Relaxed structures: CdTe

The crystal structure of CdTe was changed from wurtzite to zinc blende, rocksalt or NiAs type. The composition was held, and the atoms and the lattice relaxed within each structure's symmetry.

CdTe (P63mc), relaxed in BLYP (SIESTA):
{"group": "P6_3mc", "cell": {"a": 4.746, "c": 7.744}, "sites": [["Cd", "2b", "1/3", "2/3", 0.9996], ["Te", "2b", "1/3", "2/3", 0.3754]]}

CdTe (Fm-3m), unstable to distortion according to a learned potential, relaxed in BLYP (SIESTA):
{"group": "Fm-3m", "cell": {"a": 6.234}, "sites": [["Cd", "4a", 0, 0, 0], ["Te", "4b", 0, 0, 0.5]]}

CdTe (P63/mmc), unstable to distortion according to a learned potential, relaxed in PBEsol (Quantum ESPRESSO):
{"group": "P6_3/mmc", "cell": {"a": 4.239, "c": 7.044}, "sites": [["Cd", "2a", 0, 0, 0], ["Te", "2c", "1/3", "2/3", 0.25]]}

CdTe (P63/mmc), unstable to distortion according to a learned potential, relaxed in BLYP (SIESTA):
{"group": "P6_3/mmc", "cell": {"a": 4.438, "c": 7.176}, "sites": [["Cd", "2a", 0, 0, 0], ["Te", "2c", "1/3", "2/3", 0.25]]}
